Relaxed structures: NbWCrMn

One point defect at a time was put into NbWCrMn: Mn vacancy; W vacancy. The perfect cell has 32 atoms. Its lattice was held, and the atoms relaxed.

NbWCrMn (F-43m), relaxed in r2SCAN (VASP):
{"group": "F-43m", "cell": {"a": 6.056}, "sites": [["Cr", "4d", 0.25, 0.25, 0.75], ["Mn", "4c", 0.25, 0.25, 0.25], ["Nb", "4a", 0, 0, 0], ["W", "4b", 0, 0, 0.5]]}

NbWCrMn (F-43m), relaxed in PBEsol (VASP):
{"group": "F-43m", "cell": {"a": 6.016}, "sites": [["Cr", "4d", 0.25, 0.25, 0.75], ["Mn", "4c", 0.25, 0.25, 0.25], ["Nb", "4a", 0, 0, 0], ["W", "4b", 0, 0, 0.5]]}

NbWCrMn (F-43m), relaxed in SOGGA (VASP):
{"group": "F-43m", "cell": {"a": 6.005}, "sites": [["Cr", "4d", 0.25, 0.25, 0.75], ["Mn", "4c", 0.25, 0.25, 0.25], ["Nb", "4a", 0, 0, 0], ["W", "4b", 0, 0, 0.5]]}

A neutral Mn vacancy in NbWCrMn (F-43m), 32-atom cell, relaxed in r2SCAN (VASP):
{"group": "F-43m", "cell": {"a": 12.112}, "sites": [["Cr", "4c", 0.25, 0.25, 0.25], ["Cr", "4d", 0.25, 0.25, 0.75], ["Cr", "24f", 0, 0, 0.2506], ["Mn", "4b", 0, 0, 0.5], ["Mn", "24g", 0.0003, 0.25, 0.25], ["Nb", "16e", 0.1198, 0.1198, 0.1198], ["Nb", "16e", 0.1242, 0.1242, 0.6242], ["W", "16e", 0.1259, 0.1259, 0.8741], ["W", "16e", 0.1269, 0.1269, 0.3731]]}

A neutral Mn vacancy in NbWCrMn (F-43m), 32-atom cell, relaxed in PBEsol (VASP):
{"group": "F-43m", "cell": {"a": 12.033}, "sites": [["Cr", "4c", 0.25, 0.25, 0.25], ["Cr", "4d", 0.25, 0.25, 0.75], ["Cr", "24f", 0, 0, 0.2508], ["Mn", "4b", 0, 0, 0.5], ["Mn", "24g", 0.0004, 0.25, 0.25], ["Nb", "16e", 0.1196, 0.1196, 0.1196], ["Nb", "16e", 0.1241, 0.1241, 0.6241], ["W", "16e", 0.1259, 0.1259, 0.8741], ["W", "16e", 0.1268, 0.1268, 0.3732]]}

A neutral Mn vacancy in NbWCrMn (F-43m), 32-atom cell, relaxed in SOGGA (VASP):
{"group": "F-43m", "cell": {"a": 12.01}, "sites": [["Cr", "4c", 0.25, 0.25, 0.25], ["Cr", "4d", 0.25, 0.25, 0.75], ["Cr", "24f", 0, 0, 0.251], ["Mn", "4b", 0, 0, 0.5], ["Mn", "24g", 0.0004, 0.25, 0.25], ["Nb", "16e", 0.1196, 0.1196, 0.1196], ["Nb", "16e", 0.1242, 0.1242, 0.6242], ["W", "16e", 0.1259, 0.1259, 0.8741], ["W", "16e", 0.1268, 0.1268, 0.3732]]}

A neutral W vacancy in NbWCrMn (F-43m), 32-atom cell, spin-polarized, relaxed in r2SCAN (VASP):
{"group": "F-43m", "cell": {"a": 12.112}, "sites": [["Cr", "16e", 0.1229, 0.1229, 0.6229], ["Cr", "16e", 0.126, 0.126, 0.126], ["Mn", "16e", 0.1219, 0.1219, 0.8781], ["Mn", "16e", 0.1257, 0.1257, 0.3743], ["Nb", "4a", 0, 0, 0], ["Nb", "4b", 0, 0, 0.5], ["Nb", "24g", 0.0063, 0.25, 0.75], ["W", "4c", 0.25, 0.25, 0.25], ["W", "24f", 0, 0, 0.2507]]}

A neutral W vacancy in NbWCrMn (F-43m), 32-atom cell, spin-polarized, relaxed in PBEsol (VASP):
{"group": "F-43m", "cell": {"a": 12.033}, "sites": [["Cr", "16e", 0.1228, 0.1228, 0.6228], ["Cr", "16e", 0.126, 0.126, 0.126], ["Mn", "16e", 0.1219, 0.1219, 0.8781], ["Mn", "16e", 0.1262, 0.1262, 0.3738], ["Nb", "4a", 0, 0, 0], ["Nb", "4b", 0, 0, 0.5], ["Nb", "24g", 0.0064, 0.25, 0.75], ["W", "4c", 0.25, 0.25, 0.25], ["W", "24f", 0, 0, 0.2508]]}

A neutral W vacancy in NbWCrMn (F-43m), 32-atom cell, spin-polarized, relaxed in SOGGA (VASP):
{"group": "F-43m", "cell": {"a": 12.01}, "sites": [["Cr", "16e", 0.1229, 0.1229, 0.6229], ["Cr", "16e", 0.126, 0.126, 0.126], ["Mn", "16e", 0.122, 0.122, 0.878], ["Mn", "16e", 0.1261, 0.1261, 0.3739], ["Nb", "4a", 0, 0, 0], ["Nb", "4b", 0, 0, 0.5], ["Nb", "24g", 0.0062, 0.25, 0.75], ["W", "4c", 0.25, 0.25, 0.25], ["W", "24f", 0, 0, 0.2508]]}
